Relaxed structures: HAlSe2

One point defect at a time was put into HAlSe2: H vacancy; Se vacancy (3-fold site). The perfect cell has 32 atoms. Its lattice was held, and the atoms relaxed.

HAlSe2 (Pnma), relaxed in PBEsol (GPAW):
{"group": "Pnma", "cell": {"a": 14.067, "b": 3.627, "c": 5.968}, "sites": [["Al", "4c", 0.1626, 0.75, 0.0386], ["H", "4c", 0.105, 0.25, 0.4482], ["Se", "4c", 0.0603, 0.25, 0.2127], ["Se", "4c", 0.1912, 0.25, 0.757]]}

A neutral H vacancy in HAlSe2 (Pnma), 32-atom cell, relaxed in PBEsol (GPAW):
31
Lattice="0 3.6274 5.9676 0 -3.6274 5.9676 14.0672 0 0" pbc="T T T"
Se 4.429 -0.904 1.497
Se 11.271 -0.9 1.52
Se 7.8 0.907 1.696
H 1.634 0.907 2.599
Al 9.154 -0.867 2.781
Al 4.977 0.907 3.149
H 12.484 -0.893 3.365
Se 6.271 -0.92 4.281
Se 2.852 0.907 4.455
Se 9.656 0.907 4.5
Se 13.12 -0.92 4.766
Se 13.12 2.734 4.766
H 5.597 -0.948 5.689
H 5.597 2.761 5.689
Al 11.61 -2.721 5.778
Al 11.694 0.907 5.809
Al 2.39 -0.903 6.128
Al 2.39 2.716 6.128
H 8.426 0.907 6.245
Se 0.955 -2.721 7.186
Se 0.935 0.907 7.159
Se 4.429 -0.909 7.465
Se 11.271 -0.913 7.488
Se 7.781 0.907 7.658
H 1.574 0.907 8.555
Al 9.154 -0.947 8.749
Al 4.883 0.907 9.131
H 12.484 -0.921 9.332
Se 6.271 -0.893 10.248
Se 2.792 0.907 10.418
Se 9.561 0.907 10.438

A neutral Se vacancy (3-fold site) in HAlSe2 (Pnma), 32-atom cell, relaxed in PBEsol (GPAW):
31
Lattice="0 3.6274 5.9676 0 -3.6274 5.9676 14.0672 0 0" pbc="T T T"
Se 4.36 -0.897 1.524
H 7.985 -0.055 1.975
Al 9.18 -0.925 2.6
H 1.457 0.971 2.659
H 12.492 -0.824 3.144
Al 4.716 0.905 3.224
Se 6.181 -0.913 4.228
Se 9.674 1.01 4.225
Se 2.678 -2.697 4.507
Se 9.615 -2.485 4.511
Se 13.161 -0.769 4.532
Se 2.663 0.928 4.507
H 5.54 -0.955 5.621
Al 11.724 1.056 5.565
H 5.562 2.698 5.619
Al 11.756 -2.557 5.666
Al 2.29 -0.876 6.196
H 8.575 0.514 6.236
Al 2.303 2.752 6.195
Se 0.841 -2.683 7.217
Se 0.855 0.954 7.225
Se 11.549 -0.722 7.345
Se 11.254 2.817 7.275
Se 4.334 -0.906 7.496
Se 7.921 0.45 7.603
H 1.486 0.948 8.629
Al 9.682 -0.62 8.862
H 12.775 -0.717 9.202
Al 4.734 0.903 9.181
Se 6.186 -0.922 10.187
Se 13.242 -0.75 10.659
